Relaxed structures from a DFT study of Ga on Y's site in Y3Al5O12 (Ia-3d)

They can include metastable forms and reference structures, such as a clean host or a free molecule. Learned potentials proposed many of the starting structures, and made any amorphous part.

A periodic cell (Al40GaO96Y23, charge +2), relaxed in r2SCAN:
160
Lattice="0 0 -12.0104 0 12.0104 0 12.0104 0 0" pbc="T T T"
Al 8.955 1.499 -11.996
Al 2.996 4.487 -11.986
Al 3.095 10.349 -12.002
Al 5.964 11.994 -11.981
Al 11.867 11.988 -12.004
O 0.582 7.78 -11.694
O 11.259 10.216 -11.747
O 5.348 1.764 -11.616
O 6.603 4.195 -11.635
O 7.751 0.352 -11.397
O 4.216 5.613 -11.382
O 10.233 6.359 -11.412
O 1.682 11.015 -11.058
O 9.614 2.608 -10.791
O 2.382 3.346 -10.775
O 8.459 8.638 -10.812
O 3.751 9.273 -10.8
Al 11.92 9.02 -10.668
Al 6.006 2.978 -10.505
Y 12.007 2.974 -10.502
Y 6.064 8.954 -10.524
O 11.767 0.612 -10.227
O 0.382 5.401 -10.23
O 6.386 6.604 -10.231
O 5.579 11.398 -10.207
O 1.314 9.982 -10.009
O 8.646 4.781 -9.616
O 2.601 7.285 -9.608
O 9.435 10.811 -9.619
O 3.121 1.109 -9.543
O 7.228 2.379 -9.374
O 4.767 3.545 -9.38
O 10.917 8.463 -9.369
Al 10.601 0.004 -9.04
Al 2.986 3.026 -8.988
Al 9.013 2.989 -9.007
Al 1.497 6.031 -9.016
Y 4.516 5.998 -9.008
Al 7.528 6.009 -9.015
Y 10.521 5.978 -9.017
Al 3.152 9.013 -9.027
Al 9.05 9.037 -9.023
Al 4.413 11.977 -9.002
Y 7.507 12.007 -9.01
O 7.263 9.621 -8.655
Ga 1.5 0.411 -8.597
O 1.187 2.373 -8.564
O 10.8 3.617 -8.645
O 4.843 8.402 -8.622
O 9.436 1.196 -8.41
O 2.624 4.803 -8.425
O 8.683 7.237 -8.438
O 3.251 10.787 -8.394
O 11.891 11.473 -7.894
O 5.578 0.598 -7.811
O 6.378 5.402 -7.811
O 0.364 6.623 -7.796
Y 6.008 2.998 -7.508
Al 11.966 3.031 -7.469
Y 0.008 8.981 -7.472
Al 6.06 9.021 -7.508
O 2.348 8.653 -7.312
O 3.6 2.65 -7.225
O 8.415 3.358 -7.222
O 9.665 9.401 -7.242
O 1.816 0.443 -6.635
O 10.226 5.635 -6.611
O 4.215 6.389 -6.642
O 7.787 11.644 -6.628
O 11.414 1.783 -6.357
O 0.607 4.227 -6.366
O 6.638 7.792 -6.385
O 5.402 10.226 -6.399
Al 2.985 7.518 -6.062
Al 0.018 0.019 -5.981
Al 6.001 0 -6.017
Al 3.047 1.538 -5.976
Y 9.006 1.499 -6.008
Y 3.007 4.522 -5.998
Al 9.011 4.497 -6.003
Al 0 6.003 -6.01
Al 6.008 6.005 -6.016
Y 9.003 7.502 -6.015
Y 3.007 10.516 -6.033
Al 9.008 10.512 -6.028
O 11.414 7.82 -5.66
O 0.622 10.242 -5.66
O 6.599 1.785 -5.649
O 5.395 4.22 -5.644
O 10.247 11.637 -5.461
O 4.214 0.362 -5.391
O 7.793 5.63 -5.412
O 1.786 6.389 -5.426
O 2.396 2.641 -4.78
O 9.619 3.363 -4.787
O 3.586 8.652 -4.847
O 8.41 9.382 -4.812
Al 6.003 3.004 -4.51
Y 12.007 3.009 -4.484
Al 0.007 9.031 -4.519
Y 6.004 9.003 -4.52
O 0.379 0.583 -4.204
O 11.649 5.401 -4.231
O 5.632 6.607 -4.233
O 6.368 11.402 -4.226
O 8.636 1.196 -3.604
O 3.365 4.776 -3.606
O 9.384 7.211 -3.635
O 2.622 10.787 -3.606
O 4.788 2.396 -3.372
O 7.221 3.595 -3.376
O 1.212 8.401 -3.396
O 10.798 9.635 -3.394
Y 10.498 0 -3.008
Al 3.004 2.997 -3.003
Al 9.006 2.991 -3.002
Y 1.502 5.994 -3.013
Al 4.507 5.99 -3.018
Y 7.507 5.992 -3.014
Al 10.507 5.989 -3.017
Al 3.004 8.991 -3.032
Al 9.001 8.995 -3.026
Al 1.507 12.001 -2.977
Y 4.493 12 -3.029
Al 7.486 12.002 -2.998
O 7.217 8.397 -2.656
O 10.799 2.365 -2.618
O 1.218 3.581 -2.618
O 4.781 9.605 -2.648
O 2.64 1.211 -2.384
O 9.382 4.774 -2.4
O 3.37 7.206 -2.43
O 8.628 10.787 -2.402
O 6.331 0.569 -1.77
O 5.63 5.372 -1.796
O 11.644 6.578 -1.801
O 0.403 11.409 -1.724
Y 11.999 8.972 -1.56
Al 0.019 2.945 -1.489
Y 6.011 2.992 -1.505
Al 5.995 8.978 -1.523
O 9.602 8.608 -1.256
O 8.377 2.622 -1.215
O 3.6 3.346 -1.187
O 2.423 9.321 -1.229
O 10.173 0.385 -0.604
O 1.792 5.611 -0.606
O 7.797 6.351 -0.609
O 4.099 11.648 -0.546
O 0.656 1.695 -0.353
O 11.428 4.16 -0.355
O 5.411 7.752 -0.398
O 6.555 10.205 -0.37
Y 8.95 10.494 -0.053
Y 2.995 1.534 -0.025
Y 9.01 4.487 -0.005
Al 0 5.976 -0.016
Al 6.012 5.981 -0.012
Y 3.014 7.447 -0.035
Al 9.019 7.485 -0.029

A periodic cell (Al40GaO96Y23, charge -2), relaxed in r2SCAN:
160
Lattice="0 0 -12.0104 0 12.0104 0 12.0104 0 0" pbc="T T T"
Al 0 0.007 -12.007
Al 6.015 0.004 -12.009
Y 2.996 1.476 -11.958
Y 9.007 4.501 -12.009
Y 3.001 7.503 -11.999
Al 9.001 7.51 -12.009
Y 9.021 10.511 -11.999
O 5.441 1.796 -11.667
O 0.595 7.783 -11.672
O 6.611 4.222 -11.642
O 11.395 10.21 -11.639
O 1.775 11.635 -11.597
O 7.807 0.366 -11.408
O 4.225 5.633 -11.43
O 10.214 6.376 -11.407
O 9.575 2.659 -10.804
O 2.398 3.393 -10.808
O 8.392 8.637 -10.796
O 3.621 9.38 -10.809
Y 0.009 2.951 -10.484
Al 5.996 3.005 -10.509
Y 5.994 9.021 -10.508
Al 12.004 8.981 -10.515
O 11.491 0.669 -10.32
O 0.372 5.425 -10.225
O 6.384 6.604 -10.233
O 5.645 11.411 -10.227
O 3.527 1.314 -9.677
O 8.633 4.795 -9.615
O 2.672 7.19 -9.637
O 9.37 10.792 -9.609
O 7.208 2.399 -9.374
O 4.81 3.658 -9.372
O 10.767 8.398 -9.388
O 1.23 9.424 -9.384
Ga 1.5 0.001 -9.007
Al 4.472 0.001 -9.008
Y 7.507 0 -9.009
Al 10.542 0.001 -9.009
Al 3.006 2.999 -9.015
Al 9 3.001 -9.011
Al 1.515 6.006 -9.008
Y 4.516 6.006 -9.008
Al 7.506 6.006 -9.008
Y 10.518 6.006 -9.008
Al 3.006 9.013 -9.002
Al 9 9.011 -9.005
O 1.229 2.589 -8.633
O 10.767 3.614 -8.629
O 4.809 8.354 -8.644
O 7.208 9.612 -8.642
O 9.37 1.22 -8.408
O 2.672 4.822 -8.379
O 8.633 7.217 -8.401
O 3.526 10.699 -8.339
O 5.645 0.601 -7.789
O 6.384 5.408 -7.784
O 0.372 6.588 -7.791
O 11.491 11.344 -7.698
Y 5.994 2.991 -7.508
Al 12.004 3.031 -7.501
Al 5.996 9.007 -7.508
Y 0.009 9.061 -7.533
O 3.621 2.632 -7.207
O 8.392 3.374 -7.221
O 2.398 8.619 -7.208
O 9.575 9.353 -7.213
O 10.215 5.636 -6.609
O 4.225 6.379 -6.586
O 7.807 11.645 -6.61
O 1.775 0.376 -6.42
O 11.395 1.802 -6.377
O 6.61 7.79 -6.374
O 0.595 4.229 -6.345
O 5.441 10.215 -6.349
Y 2.997 10.536 -6.058
Al 3.011 1.508 -5.978
Y 9.021 1.501 -6.019
Y 3.002 4.509 -6.018
Al 9.002 4.502 -6.008
Al -0.001 6.013 -6.007
Al 6.007 6.005 -6.005
Al 3.006 7.512 -5.99
Y 9.006 7.51 -6.008
Al 9.019 10.511 -6.004
Al 0 12.005 -6.01
Al 6.015 12.008 -6.008
O 6.623 1.788 -5.635
O 5.406 4.216 -5.635
O 11.399 7.789 -5.646
O 0.606 10.212 -5.616
O 4.248 0.38 -5.395
O 7.792 5.634 -5.395
O 1.789 6.378 -5.389
O 10.206 11.647 -5.352
O 2.41 2.664 -4.78
O 9.609 3.374 -4.793
O 3.616 8.649 -4.786
O 8.405 9.377 -4.787
Y 0.004 2.991 -4.5
Al 6.014 3.001 -4.507
Y 6.009 9.011 -4.507
Al 12.009 8.994 -4.509
O 0.333 0.63 -4.187
O 11.638 5.409 -4.215
O 5.643 6.609 -4.214
O 6.381 11.404 -4.214
O 8.631 1.225 -3.601
O 3.377 4.794 -3.6
O 9.373 7.218 -3.607
O 2.633 10.794 -3.584
O 4.801 2.4 -3.373
O 7.223 3.614 -3.375
O 1.215 8.392 -3.376
O 10.79 9.589 -3.376
Al 1.489 0.001 -3.003
Y 4.496 0.002 -3.003
Al 7.509 0.001 -3.003
Y 10.499 0.001 -3.003
Al 3.006 3.002 -2.996
Al 9.008 3.004 -3.004
Y 1.503 6.006 -3.003
Al 4.509 6.006 -3.003
Y 7.508 6.005 -3.003
Al 10.507 6.007 -3.003
Al 3.006 9.01 -3.01
Al 9.008 9.008 -3.002
O 10.79 2.423 -2.631
O 1.215 3.62 -2.631
O 7.223 8.397 -2.631
O 4.801 9.612 -2.633
O 2.632 1.218 -2.422
O 9.373 4.795 -2.401
O 3.377 7.218 -2.407
O 8.63 10.787 -2.405
O 6.381 0.608 -1.792
O 5.643 5.402 -1.792
O 11.639 6.603 -1.792
O 0.332 11.382 -1.82
Y 6.009 3.001 -1.498
Al 12.009 3.019 -1.497
Y 0.004 9.021 -1.506
Al 6.014 9.011 -1.499
O 8.405 2.635 -1.219
O 3.616 3.364 -1.22
O 9.609 8.637 -1.214
O 2.41 9.347 -1.226
O 10.206 0.364 -0.655
O 1.79 5.634 -0.618
O 7.792 6.377 -0.612
O 4.248 11.632 -0.611
O 0.606 1.8 -0.39
O 11.399 4.224 -0.361
O 5.406 7.795 -0.372
O 6.623 10.223 -0.372
Al 9.019 1.501 -0.003
Al 3.007 4.5 -0.016
Al -0.001 5.999 0.001
Al 6.007 6.007 -0.001
Al 3.011 10.504 -0.028

A periodic cell (Al40GaO96Y23, charge -1, atomic moments summing to 0.8 μB), relaxed in r2SCAN:
160
Lattice="0 0 -12.0104 0 12.0104 0 12.0104 0 0" pbc="T T T"
Y 2.972 1.463 -11.969
Al 9.011 1.499 -12.008
Al 3 4.489 -12.007
Y 9.007 4.502 -12.008
Al 6.004 6.002 -12.009
Y 3 7.497 -11.999
Y 9.02 10.51 -12.004
Al 0.021 12.006 -11.992
Al 6.003 12.008 -12.003
O 0.594 7.78 -11.673
O 5.405 1.784 -11.633
O 6.612 4.214 -11.637
O 11.394 10.213 -11.642
O 1.781 11.631 -11.585
O 7.794 0.367 -11.4
O 4.222 5.622 -11.414
O 10.215 6.375 -11.409
O 9.594 2.644 -10.797
O 2.386 3.374 -10.78
O 8.397 8.641 -10.796
O 3.62 9.375 -10.805
Y 0.002 2.966 -10.505
Al 6.005 2.999 -10.504
Y 5.993 9.014 -10.508
Al 12.007 8.986 -10.52
O 11.616 0.668 -10.26
O 0.37 5.411 -10.226
O 6.377 6.604 -10.223
O 5.622 11.408 -10.214
O 3.362 1.236 -9.587
O 8.64 4.794 -9.61
O 2.671 7.186 -9.63
O 9.391 10.804 -9.61
O 7.22 2.398 -9.37
O 4.795 3.613 -9.372
O 10.771 8.396 -9.39
O 1.222 9.432 -9.387
Y 7.506 0.002 -9.006
Al 10.56 0.01 -9.026
Al 3.01 3.007 -9
Al 9.01 3 -9.008
Al 1.508 6.008 -9.013
Y 4.509 6.005 -9.006
Al 7.508 6.005 -9.003
Y 10.516 6.015 -9.011
Al 2.983 9.026 -9.011
Al 9.01 9.015 -9.01
Al 4.453 11.991 -8.997
Ga 1.498 0.288 -8.727
O 1.22 2.417 -8.589
O 10.792 3.612 -8.638
O 4.796 8.389 -8.64
O 7.219 9.617 -8.641
O 9.388 1.214 -8.408
O 2.636 4.79 -8.391
O 8.633 7.223 -8.397
O 3.404 10.752 -8.338
O 5.625 0.6 -7.794
O 6.38 5.399 -7.786
O 0.373 6.599 -7.795
O 11.649 11.43 -7.77
Y 6.005 2.996 -7.503
Al 11.99 3.023 -7.489
Y 0.031 9.05 -7.544
Al 6.002 9.009 -7.509
O 3.623 2.644 -7.205
O 8.405 3.373 -7.219
O 2.399 8.619 -7.205
O 9.608 9.384 -7.223
O 1.782 0.418 -6.589
O 10.221 5.638 -6.611
O 4.223 6.371 -6.599
O 7.794 11.648 -6.609
O 11.39 1.803 -6.363
O 0.602 4.226 -6.361
O 6.609 7.792 -6.376
O 5.421 10.22 -6.362
Al 6.003 -0.001 -6.007
Al 12.004 0.007 -6
Al 3.023 1.518 -5.984
Y 9.008 1.504 -6.011
Y 3.004 4.51 -5.999
Al 9.006 4.508 -6.005
Al 0.002 6.017 -6.01
Al 6.009 6.005 -6.003
Al 3.009 7.505 -5.994
Y 9.016 7.515 -6.013
Y 3.001 10.513 -6.043
Al 9.008 10.514 -6.008
O 11.41 7.799 -5.65
O 6.609 1.788 -5.634
O 5.406 4.217 -5.63
O 0.617 10.237 -5.633
O 4.222 0.369 -5.395
O 7.795 5.64 -5.398
O 1.792 6.373 -5.391
O 10.218 11.646 -5.393
O 2.401 2.646 -4.781
O 9.607 3.377 -4.789
O 3.618 8.644 -4.79
O 8.401 9.381 -4.793
Y -0.001 3.008 -4.497
Al 6.007 3.002 -4.499
Al 0.003 9.011 -4.518
Y 6.006 9.009 -4.505
O 0.367 0.616 -4.217
O 11.639 5.407 -4.221
O 5.639 6.607 -4.214
O 6.373 11.408 -4.213
O 8.633 1.221 -3.608
O 3.374 4.786 -3.6
O 9.374 7.221 -3.612
O 2.633 10.791 -3.595
O 4.792 2.396 -3.369
O 7.218 3.608 -3.367
O 1.215 8.399 -3.383
O 10.791 9.604 -3.385
Al 7.505 0.004 -3.001
Y 10.504 0.001 -3.002
Al 3.001 2.997 -2.99
Al 9.004 3.004 -3.002
Y 1.501 6.006 -3.002
Al 4.506 5.999 -3
Y 7.506 6.005 -3.001
Al 10.506 6.007 -3.008
Al 3.006 9.004 -3.008
Al 9.009 9.009 -3.006
Al 1.494 12.004 -2.999
Y 4.497 12.006 -2.993
O 10.79 2.408 -2.636
O 1.211 3.616 -2.634
O 7.224 8.402 -2.632
O 4.798 9.609 -2.632
O 2.629 1.212 -2.408
O 9.374 4.793 -2.4
O 3.373 7.212 -2.406
O 8.636 10.795 -2.403
O 6.38 0.61 -1.784
O 5.639 5.395 -1.787
O 11.64 6.601 -1.795
O 0.331 11.388 -1.821
Y 5.997 2.995 -1.492
Al 12.004 3.013 -1.503
Y 0.003 9.019 -1.51
Al 6.01 9.006 -1.497
O 8.405 2.631 -1.215
O 3.603 3.357 -1.208
O 9.609 8.638 -1.218
O 2.409 9.345 -1.227
O 10.218 0.368 -0.615
O 1.788 5.623 -0.608
O 7.79 6.375 -0.605
O 4.242 11.628 -0.611
O 0.603 1.802 -0.387
O 11.395 4.217 -0.363
O 5.405 7.789 -0.369
O 6.617 10.222 -0.367
Al 12.007 6 -0.004
Al 9.003 7.51 -0.001
Al 3.007 10.497 -0.021

A periodic cell (Al20GaO48Y11), relaxed in r2SCAN:
80
Lattice="6.0052 6.0052 -6.0052 6.0052 6.0052 6.0052 6.0052 -6.0052 -6.0052" pbc="T T T"
O 11.86 0.568 -10.149
Al 10.603 -0.002 -9.013
Al 9.023 2.992 -9.014
Al 14.97 2.996 -8.988
O 13.214 2.468 -8.607
O 9.431 1.195 -8.422
Al 11.994 3.025 -7.491
O 8.417 3.343 -7.237
O 7.788 -0.374 -6.621
O 6.608 -4.213 -6.378
O 11.403 1.793 -6.373
O 12.604 4.231 -6.35
Al 9.013 -1.509 -6.019
Y 9.018 1.492 -6.016
Al 9.027 4.483 -6.029
Y 15.024 4.512 -6
Al 6.056 5.981 -5.998
Al 11.998 6.007 -5.999
O 6.6 1.775 -5.663
O 10.249 -0.379 -5.454
O 7.811 5.602 -5.474
O 13.793 6.378 -5.392
O 8.409 -2.632 -4.797
O 14.421 2.653 -4.784
O 9.619 3.363 -4.799
Y 6.036 -3 -4.487
Al 5.994 2.987 -4.526
Y 12.003 3.009 -4.5
O 6.382 -0.609 -4.224
O 12.375 0.615 -4.212
O 11.59 5.415 -4.201
O 8.649 1.203 -3.625
O 15.436 4.806 -3.599
O 9.164 7.148 -3.569
O 4.788 2.385 -3.38
O 7.208 3.558 -3.405
O 13.233 8.394 -3.379
Y 4.507 0 -3.004
Al 7.509 0.001 -3.006
Y 10.51 0 -3.007
Al 3.018 3.009 -3.005
Al 8.965 3.011 -3.028
Ga 7.508 6.006 -2.97
Al 10.418 6.005 -3.005
Y 13.514 6.005 -3.005
O 4.784 -2.384 -2.633
O 10.771 2.446 -2.628
O 13.232 3.615 -2.634
O 8.654 -1.198 -2.388
O 2.628 1.216 -2.399
O 9.178 4.853 -2.43
O 5.833 5.427 -1.852
O 6.383 0.609 -1.788
O 11.59 6.596 -1.808
Y 6.032 2.995 -1.519
Al 12.009 3.012 -1.5
Y 12.003 9 -1.512
O 8.408 2.628 -1.213
O 3.632 3.381 -1.23
O 9.618 8.646 -1.214
O 4.226 -0.374 -0.622
O 10.255 0.377 -0.551
O 7.805 6.406 -0.579
O 11.383 4.228 -0.384
Y 2.975 1.482 -0.006
Al 9.013 1.503 0.008
Y 8.984 4.515 0.001
Al 6.047 6.027 -0.012
Al 11.997 6.003 -0.011
Al 9.021 7.522 0.007
O 5.377 1.776 0.38
O 6.612 4.214 0.369
O 11.403 10.217 0.357
O 10.223 6.375 0.612
O 9.639 2.62 1.222
Al 6.005 2.993 1.494
O 8.633 4.786 2.389
O 4.765 3.554 2.621
Al 7.507 6.004 2.999
O 6.362 5.388 4.198

A periodic cell (Al20GaO48Y11, charge +2), relaxed in HSE06:
80
Lattice="6.0052 6.0052 -6.0052 6.0052 6.0052 6.0052 6.0052 -6.0052 -6.0052" pbc="T T T"
O 11.738 0.637 -10.248
Al 10.601 0.01 -9.051
O 13.187 2.378 -8.579
O 9.429 1.197 -8.432
Al 11.95 3.016 -7.481
O 8.45 3.315 -7.216
O 7.799 -0.369 -6.614
O 6.692 -4.296 -6.361
O 11.422 1.76 -6.374
O 12.555 4.219 -6.35
Al 9 -1.5 -5.987
Y 9.018 1.46 -6.032
Al 9.1 4.353 -5.968
Y 14.953 4.526 -6.047
Al 11.971 6.001 -5.967
Al 17.862 6.003 -6.006
O 6.565 1.796 -5.695
O 10.24 -0.377 -5.43
O 13.758 6.386 -5.406
O 7.679 4.994 -5.035
O 8.397 -2.655 -4.784
O 14.471 2.66 -4.793
O 9.771 3.267 -4.778
Al 5.915 3.045 -4.657
Y 5.999 -3.028 -4.504
Y 12.072 2.964 -4.489
O 6.377 -0.589 -4.217
O 12.397 0.593 -4.204
O 11.596 5.415 -4.202
O 7.326 3.997 -4.023
O 8.613 1.269 -3.584
O 15.428 4.808 -3.595
O 9.114 7.101 -3.534
O 4.918 2.481 -3.352
O 13.221 8.402 -3.376
Al 8.987 -2.98 -2.994
Y 4.506 -0.028 -3.033
Al 7.484 0.03 -2.992
Y 10.51 -0.005 -3.007
Al 3.043 3.043 -3.009
Al 9.168 3.003 -3.004
Al 10.417 5.962 -2.995
Y 13.511 6.01 -3.003
O 4.789 -2.381 -2.653
O 10.859 2.37 -2.594
O 13.267 3.605 -2.626
Ga 7.503 6.442 -2.57
O 8.622 -1.199 -2.412
O 2.691 1.239 -2.411
O 9.284 4.763 -2.365
O 5.896 5.474 -1.905
O 6.319 0.595 -1.765
O 11.589 6.583 -1.807
Y 6.005 2.972 -1.455
Al 12.084 2.973 -1.478
Y 12.003 8.982 -1.549
O 8.322 2.649 -1.296
O 3.644 3.377 -1.189
O 9.595 8.64 -1.246
O 10.164 0.413 -0.632
O 7.831 6.434 -0.629
O 4.093 -0.348 -0.526
O 11.437 4.173 -0.356
Y 3.002 1.545 -0.03
Al 8.937 1.528 -0.031
Y 9.015 4.506 -0.027
Al 6.026 6.016 0.02
Al 12.01 5.993 -0.014
Al 9.068 7.532 0.01
O 6.617 4.226 0.345
O 11.245 10.235 0.259
O 5.362 1.815 0.374
O 10.225 6.356 0.619
O 9.584 2.65 1.168
Al 6.014 3.023 1.499
O 8.639 4.793 2.412
O 4.773 3.578 2.622
Al 9.009 2.99 2.987
Al 7.53 6.018 3.028
O 6.402 5.425 4.267

A periodic cell (Al20GaO48Y11, charge +1, net moment 1 μB), relaxed in HSE06:
80
Lattice="6.0052 6.0052 -6.0052 6.0052 6.0052 6.0052 6.0052 -6.0052 -6.0052" pbc="T T T"
O 11.828 0.659 -10.177
Al 10.614 0.014 -9.057
Al 9.017 -2.982 -9.002
O 13.203 2.426 -8.568
O 9.433 1.195 -8.431
Al 11.958 3.052 -7.48
O 8.428 3.336 -7.242
O 7.789 -0.374 -6.622
O 6.623 -4.196 -6.392
O 11.403 1.788 -6.386
O 12.606 4.234 -6.354
Al 9.002 -1.512 -6.011
Al 12.018 0.017 -5.996
Y 9.01 1.498 -6.047
Al 9.034 4.483 -6.034
Y 15.019 4.535 -5.993
Al 6.06 6.003 -5.985
Al 11.991 6.011 -5.989
O 6.572 1.766 -5.712
O 7.801 5.596 -5.562
O 10.231 -0.365 -5.447
O 13.794 6.379 -5.39
O 8.396 -2.644 -4.786
O 14.431 2.668 -4.79
O 9.652 3.358 -4.809
Al 5.902 2.922 -4.593
Y 6.005 -3.002 -4.52
Y 12.026 3.013 -4.512
O 6.361 -0.592 -4.226
O 12.382 0.612 -4.229
O 11.583 5.417 -4.204
O 8.591 1.262 -3.617
O 15.439 4.813 -3.605
O 7.282 3.285 -3.485
O 9.137 7.158 -3.497
O 4.791 2.394 -3.361
O 13.227 8.405 -3.383
Al 9.003 -2.96 -2.997
Y 4.489 -0.008 -2.998
Al 7.477 0.012 -3.006
Y 10.514 0.011 -2.993
Al 9.096 3.032 -2.992
Al 10.396 5.975 -3.003
Y 13.508 6.016 -3.006
O 4.791 -2.374 -2.653
O 13.235 3.635 -2.652
O 10.816 2.415 -2.639
Ga 7.485 6.481 -2.617
O 8.641 -1.177 -2.417
O 2.627 1.223 -2.401
O 9.194 4.81 -2.404
O 5.895 5.455 -1.912
O 6.366 0.624 -1.783
O 11.58 6.585 -1.824
Y 6.014 2.959 -1.487
Al 12.034 3.022 -1.509
Y 12.021 9.023 -1.536
O 8.414 2.63 -1.217
O 3.633 3.378 -1.217
O 9.622 8.687 -1.215
O 4.233 -0.368 -0.625
O 10.246 0.378 -0.567
O 7.809 6.466 -0.647
O 11.383 4.217 -0.385
Y 2.95 1.459 -0.007
Al 9.011 1.505 0.006
Y 8.991 4.508 -0.02
Al 11.988 5.994 -0.034
Al 9.046 7.554 0.008
O 6.606 4.229 0.344
O 5.381 1.798 0.374
O 11.402 10.225 0.372
O 10.204 6.375 0.603
O 9.623 2.646 1.203
Al 6.009 3.01 1.491
O 8.63 4.795 2.388
O 4.774 3.583 2.613
Al 9.018 2.995 2.984
Al 7.504 6.009 3.002
O 6.326 5.394 4.172

A periodic cell (Al20GaO48Y11), relaxed in HSE06:
80
Lattice="6.0052 6.0052 -6.0052 6.0052 6.0052 6.0052 6.0052 -6.0052 -6.0052" pbc="T T T"
O 11.883 0.618 -10.141
Al 10.619 0.013 -9.039
O 13.215 2.395 -8.563
O 9.431 1.195 -8.44
Al 11.975 3.037 -7.477
O 8.428 3.329 -7.249
O 7.788 -0.369 -6.628
O 6.599 -4.192 -6.392
O 11.39 1.807 -6.36
O 12.61 4.233 -6.354
Al 9.029 4.491 -6.054
Al 9.001 -1.51 -6.021
Al 12.019 0.024 -6
Y 9.003 1.495 -6.012
Y 15.035 4.523 -5.99
Al 6.069 5.99 -5.995
O 6.585 1.774 -5.692
O 7.819 5.63 -5.609
O 10.237 -0.379 -5.454
O 13.797 6.373 -5.391
O 8.394 -2.635 -4.791
O 14.414 2.667 -4.791
O 9.606 3.376 -4.81
Y 6.026 -3.002 -4.513
Al 5.986 2.968 -4.529
Y 11.989 3.031 -4.499
O 6.372 -0.599 -4.229
O 12.378 0.616 -4.224
O 11.579 5.419 -4.206
O 8.676 1.184 -3.64
O 15.444 4.816 -3.605
O 9.162 7.17 -3.531
O 4.765 2.379 -3.387
O 7.195 3.416 -3.391
O 13.229 8.399 -3.386
Al 3.021 -3.014 -3.018
Al 8.998 -2.982 -2.992
Y 4.502 0.01 -3.008
Al 7.509 0.012 -3.021
Y 10.508 0.006 -3.012
Al 3.013 3.014 -3.005
Al 8.947 3.028 -3.031
Al 10.399 5.985 -3.001
Y 13.511 6.013 -3.009
O 4.806 -2.387 -2.652
Ga 7.499 6.372 -2.661
O 10.771 2.459 -2.644
O 13.225 3.63 -2.65
O 8.642 -1.204 -2.4
O 2.621 1.217 -2.404
O 9.152 4.871 -2.394
O 6.385 0.612 -1.801
O 5.844 5.487 -1.846
O 11.587 6.59 -1.822
Y 6.041 3 -1.544
Al 12.004 3.024 -1.514
Y 12.014 9.016 -1.521
O 8.413 2.626 -1.203
O 3.623 3.383 -1.229
O 9.628 8.669 -1.211
O 4.243 -0.371 -0.638
O 7.802 6.464 -0.633
O 10.251 0.373 -0.549
O 11.383 4.226 -0.38
Al 5.994 0.012 -0.003
Y 2.966 1.473 -0.017
Al 9.015 1.502 0.01
Y 8.987 4.509 -0.02
Al 11.992 6.005 -0.026
Al 9.041 7.549 0.016
O 5.383 1.789 0.366
O 6.62 4.231 0.353
O 11.415 10.218 0.361
O 10.206 6.37 0.6
O 9.638 2.637 1.209
Al 6.011 3.001 1.479
O 8.64 4.793 2.389
O 4.775 3.565 2.609
Al 7.504 6.001 2.999
O 6.336 5.383 4.17

A periodic cell (Al20GaO48Y11, charge -1, net moment 1 μB), relaxed in HSE06:
80
Lattice="6.0052 6.0052 -6.0052 6.0052 6.0052 6.0052 6.0052 -6.0052 -6.0052" pbc="T T T"
O 11.628 0.672 -10.253
Al 9.008 -2.993 -9.002
Al 10.557 0.014 -9.029
O 13.23 2.436 -8.604
O 9.385 1.215 -8.425
Al 11.997 3.032 -7.494
O 8.419 3.348 -7.233
O 7.798 -0.359 -6.616
O 6.609 -4.194 -6.395
O 11.393 1.813 -6.366
O 12.616 4.231 -6.36
Al 9.006 -1.5 -6.013
Al 12.003 0.013 -6.007
Y 9.003 1.504 -6.005
Al 9.011 4.508 -6.033
Y 15.027 4.52 -5.997
Al 6.029 6.01 -5.989
O 6.595 1.789 -5.674
O 7.793 5.646 -5.583
O 10.22 -0.365 -5.408
O 13.808 6.377 -5.393
O 8.393 -2.622 -4.79
O 14.408 2.663 -4.791
O 9.618 3.382 -4.81
Y 6.009 -3.032 -4.513
Al 6.002 2.989 -4.513
Y 11.998 3.025 -4.5
O 6.371 -0.581 -4.217
O 12.372 0.619 -4.22
O 11.629 5.421 -4.218
O 8.675 1.194 -3.632
O 15.393 4.806 -3.602
O 9.36 7.244 -3.593
O 4.771 2.398 -3.382
O 7.221 3.439 -3.376
O 13.22 8.412 -3.377
Al 9.017 -2.989 -3.005
Y 4.501 0.015 -3.004
Al 7.515 0.016 -3.013
Y 10.511 0.013 -3.003
Al 8.986 3.034 -3.011
Al 10.46 5.997 -3.002
Y 13.509 6.018 -3.004
Ga 7.502 6.292 -2.742
O 4.8 -2.389 -2.646
O 10.8 2.407 -2.647
O 13.215 3.63 -2.645
O 8.646 -1.202 -2.399
O 2.626 1.22 -2.41
O 9.4 4.767 -2.343
O 6.38 0.606 -1.798
O 5.648 5.43 -1.776
O 11.633 6.605 -1.802
Y 6.03 3.048 -1.54
Al 12.002 3.022 -1.508
Y 12.014 9.024 -1.512
O 8.404 2.626 -1.205
O 3.595 3.366 -1.212
O 9.624 8.661 -1.205
O 4.237 -0.367 -0.62
O 10.22 0.369 -0.605
O 7.787 6.426 -0.581
O 11.418 4.22 -0.352
Al 6.004 0.02 -0.004
Y 2.978 1.477 0.028
Al 9.016 1.509 0.005
Y 9.004 4.516 -0.048
Al 12.004 6.008 -0.01
Al 9.021 7.534 0.014
O 5.411 1.805 0.347
O 6.621 4.231 0.366
O 11.402 10.218 0.367
O 10.215 6.378 0.6
O 9.601 2.665 1.202
Al 6.007 3.009 1.486
O 8.642 4.804 2.407
O 4.794 3.612 2.622
Al 9.013 3.007 2.99
Al 7.498 6.009 3.003
O 6.339 5.39 4.182
